Relaxed structures: WMoN2

Biaxial strain was applied to WMoN2 in the (100) plane. Positive strain is tensile. Indices refer to the conventional cell of the ordered crystal (Pmm2). On the hexagonal axes of the simpler crystal in which Mo and W aren't told apart, (100) is of the type {11-20}. The atoms and the rest of the lattice relaxed, so that the only stress is the imposed one.

WMoN2 (Pmm2), -1% biaxial strain in the (100) plane, relaxed in PBE:
{"group": "Pmm2", "cell": {"a": 2.848, "b": 2.888, "c": 4.931}, "sites": [["Mo", "1c", 0.5, 0, 0.9948], ["N", "1a", 0, 0, 0.3381], ["N", "1b", 0, 0.5, 0.8295], ["W", "1d", 0.5, 0.5, 0.5043]]}

WMoN2 (Pmm2), -2% biaxial strain in the (100) plane, relaxed in PBE:
{"group": "Pmm2", "cell": {"a": 2.819, "b": 2.91, "c": 4.881}, "sites": [["Mo", "1c", 0.5, 0, 0.9953], ["N", "1a", 0, 0, 0.3384], ["N", "1b", 0, 0.5, 0.8303], ["W", "1d", 0.5, 0.5, 0.5027]]}

WMoN2 (Pmm2), -3% biaxial strain in the (100) plane, relaxed in PBE:
{"group": "Pmm2", "cell": {"a": 2.791, "b": 2.934, "c": 4.831}, "sites": [["Mo", "1c", 0.5, 0, 0.9953], ["N", "1a", 0, 0, 0.3388], ["N", "1b", 0, 0.5, 0.8312], ["W", "1d", 0.5, 0.5, 0.5013]]}

WMoN2 (Pmm2), -3% biaxial strain in the (100) plane, other dimensions held, relaxed in PBE:
{"group": "Pmm2", "cell": {"a": 2.791, "b": 2.868, "c": 4.831}, "sites": [["Mo", "1c", 0.5, 0, 0.9959], ["N", "1a", 0, 0, 0.3379], ["N", "1b", 0, 0.5, 0.8308], ["W", "1d", 0.5, 0.5, 0.5021]]}
